Tetragonal BaSrCa2Ni4Si4 from first principles

BaSrCa2Ni4Si4 was modelled from BaCaNi2Si2 (P4mm) by replacing 50% of the Ba by Sr in an ordered pattern.

How was it computed?
We optimised the atoms and lattice with plane-wave r2SCAN in our DFT code, keeping the symmetry. For comparison we relaxed it with the hybrid HSE06 (our DFT code), PBEsol (our DFT code) and the hybrid HISS+SOC (our DFT code).

Computing times, on virtual CPUs of a shared AMD EPYC server
Method | k-points | One run
r2SCAN (our DFT code) | 6×6×6 | 1.8 min on 1 CPU
PBEsol (our DFT code) | 6×6×6 | 67 s on 1 CPU
OFR2 (VASP) | 6×6×6 | not given
rSCAN (VASP) | 6×6×6 | not given
HISS+SOC (our DFT code) | 6×6×6 | 20 min on 16 CPUs
HSE06 (our DFT code) | 6×6×6 | 2.5 min on 8 CPUs
One run is the wall time to compute the 12-atom cell from scratch, at fixed geometry with those k-points, plus any analysis of its bands, orbitals and charges, which differs between methods.

The properties listed below are for a state with no moment on Ni. HSE06 tends to make a metal's bands too wide and its moments too large, so a GGA is often nearer to measurement. HISS+SOC tends to make a metal's bands too wide and its moments too large, so a GGA is often nearer to measurement. HISS is a doubly range-separated hybrid on PBE, with exact exchange only at middle range. The density of states is a broadened average over interpolated bands, and can be 20% or more from the value at the Fermi level itself.

What does the calculation predict?
Property | r2SCAN | HSE06 | PBEsol | HISS+SOC
Formation energy (eV/atom) | −0.530 | −0.487 | −0.554 | n/a
Volume per atom (Å³) | 22.43 | 22.49 | 21.06 | 22.56
Bulk modulus (GPa) | n/a | n/a | 29 | n/a
Density of states within 0.4 eV of E_F (states/eV per atom) | 0.65 | 0.50 | 0.71 | 0.47

It has no band gap in r2SCAN. It has none in HISS+SOC or HSE06 either.

What is known of its stability?
At 0 K, r2SCAN finds no imaginary vibration at the zone centre.

Where are the atoms?
data_BaSrCa2Ni4Si4
_symmetry_space_group_name_H-M 'I4mm'
_symmetry_Int_Tables_number 107
_cell_length_a 5.665
_cell_length_b 5.665
_cell_length_c 16.775
_cell_angle_alpha 90
_cell_angle_beta 90
_cell_angle_gamma 90
loop_
_atom_site_label
_atom_site_fract_x
_atom_site_fract_y
_atom_site_fract_z
Si1 0 0 0.2735
Si2 0 0 0.7669
Si3 0 0.5 0.4007
Ca1 0 0.5 0.1989
Ni1 0.2521 0.2521 0.336
Sr1 0 0 0.9912
Ba1 0 0 0.5051